Relaxed structures: Hf2NbTa2C5

Shear strain was applied to Hf2NbTa2C5 between [100] and [001]. The strain is the decrease of the right angle between them, in hundredths of a radian. Indices refer to the conventional cell of the ordered crystal (Imm2). Only the atoms relaxed in the strained cells.

Hf2NbTa2C5 (Imm2), relaxed in PBE (VASP):
{"group": "Imm2", "cell": {"a": 3.211, "b": 4.543, "c": 16.054}, "sites": [["C", "2b", 0, 0.5, 0.2027], ["C", "2b", 0, 0.5, 0.3974], ["C", "2b", 0, 0.5, 0.6035], ["C", "2b", 0, 0.5, 0.799], ["C", "2b", 0, 0.5, 0.9979], ["Hf", "2a", 0, 0, 0.6005], ["Hf", "2a", 0, 0, 0.9986], ["Nb", "2a", 0, 0, 0.3979], ["Ta", "2a", 0, 0, 0.2019], ["Ta", "2a", 0, 0, 0.8007]]}

Hf2NbTa2C5 (Imm2), +0.75% shear strain between [100] and [001], relaxed in PBE (VASP):
{"group": "Cm", "cell": {"a": 16.348, "b": 4.543, "c": 3.211, "beta": 100.9}, "sites": [["C", "2a", 0.0021, 0.5, 0.0021], ["C", "2a", 0.1026, 0, 0.6028], ["C", "2a", 0.201, 0.5, 0.2012], ["C", "2a", 0.2973, 0, 0.797], ["C", "2a", 0.3965, 0.5, 0.3963], ["Hf", "2a", 0.0014, 0, 0.0018], ["Hf", "2a", 0.3995, 0, 0.3992], ["Nb", "2a", 0.1021, 0.5, 0.6029], ["Ta", "2a", 0.1993, 0, 0.1992], ["Ta", "2a", 0.2981, 0.5, 0.7973]]}

Hf2NbTa2C5 (Imm2), +0.75% shear strain between [100] and [001], relaxed in r2SCAN (VASP):
{"group": "Cm", "cell": {"a": 16.309, "b": 4.532, "c": 3.205, "beta": 100.9}, "sites": [["C", "2a", 0.0017, 0.5, 0.0017], ["C", "2a", 0.1025, 0, 0.6026], ["C", "2a", 0.2013, 0.5, 0.2015], ["C", "2a", 0.2974, 0, 0.7971], ["C", "2a", 0.3966, 0.5, 0.3964], ["Hf", "2a", 0.0014, 0, 0.002], ["Hf", "2a", 0.3996, 0, 0.3993], ["Nb", "2a", 0.1023, 0.5, 0.6033], ["Ta", "2a", 0.1993, 0, 0.1991], ["Ta", "2a", 0.298, 0.5, 0.797]]}

Hf2NbTa2C5 (Imm2), +1.5% shear strain between [100] and [001], relaxed in PBE (VASP):
{"group": "Cm", "cell": {"a": 16.325, "b": 4.543, "c": 3.211, "beta": 100.48}, "sites": [["C", "2a", 0.0021, 0.5, 0.0021], ["C", "2a", 0.1026, 0, 0.603], ["C", "2a", 0.201, 0.5, 0.2014], ["C", "2a", 0.2973, 0, 0.7967], ["C", "2a", 0.3965, 0.5, 0.3961], ["Hf", "2a", 0.0014, 0, 0.0023], ["Hf", "2a", 0.3995, 0, 0.3989], ["Nb", "2a", 0.1021, 0.5, 0.6038], ["Ta", "2a", 0.1993, 0, 0.1991], ["Ta", "2a", 0.2981, 0.5, 0.7966]]}

Hf2NbTa2C5 (Imm2), +1.5% shear strain between [100] and [001], relaxed in r2SCAN (VASP):
{"group": "Cm", "cell": {"a": 16.286, "b": 4.532, "c": 3.205, "beta": 100.49}, "sites": [["C", "2a", 0.0017, 0.5, 0.0016], ["C", "2a", 0.1025, 0, 0.6028], ["C", "2a", 0.2013, 0.5, 0.2017], ["C", "2a", 0.2974, 0, 0.7969], ["C", "2a", 0.3966, 0.5, 0.3962], ["Hf", "2a", 0.0014, 0, 0.0024], ["Hf", "2a", 0.3996, 0, 0.399], ["Nb", "2a", 0.1023, 0.5, 0.6043], ["Ta", "2a", 0.1993, 0, 0.1989], ["Ta", "2a", 0.298, 0.5, 0.7961]]}

Hf2NbTa2C5 (Imm2), +2.25% shear strain between [100] and [001], relaxed in PBE (VASP):
{"group": "Cm", "cell": {"a": 16.302, "b": 4.543, "c": 3.211, "beta": 100.07}, "sites": [["C", "2a", 0.0021, 0.5, 0.0021], ["C", "2a", 0.1026, 0, 0.6033], ["C", "2a", 0.201, 0.5, 0.2016], ["C", "2a", 0.2972, 0, 0.7965], ["C", "2a", 0.3965, 0.5, 0.3958], ["Hf", "2a", 0.0014, 0, 0.0027], ["Hf", "2a", 0.3995, 0, 0.3986], ["Nb", "2a", 0.1021, 0.5, 0.6046], ["Ta", "2a", 0.1993, 0, 0.1991], ["Ta", "2a", 0.2981, 0.5, 0.7958]]}

Hf2NbTa2C5 (Imm2), +2.25% shear strain between [100] and [001], relaxed in r2SCAN (VASP):
{"group": "Cm", "cell": {"a": 16.263, "b": 4.532, "c": 3.205, "beta": 100.08}, "sites": [["C", "2a", 0.0017, 0.5, 0.0016], ["C", "2a", 0.1025, 0, 0.603], ["C", "2a", 0.2013, 0.5, 0.2018], ["C", "2a", 0.2974, 0, 0.7966], ["C", "2a", 0.3966, 0.5, 0.396], ["Hf", "2a", 0.0015, 0, 0.0029], ["Hf", "2a", 0.3996, 0, 0.3987], ["Nb", "2a", 0.1023, 0.5, 0.6053], ["Ta", "2a", 0.1993, 0, 0.1988], ["Ta", "2a", 0.2979, 0.5, 0.7952]]}
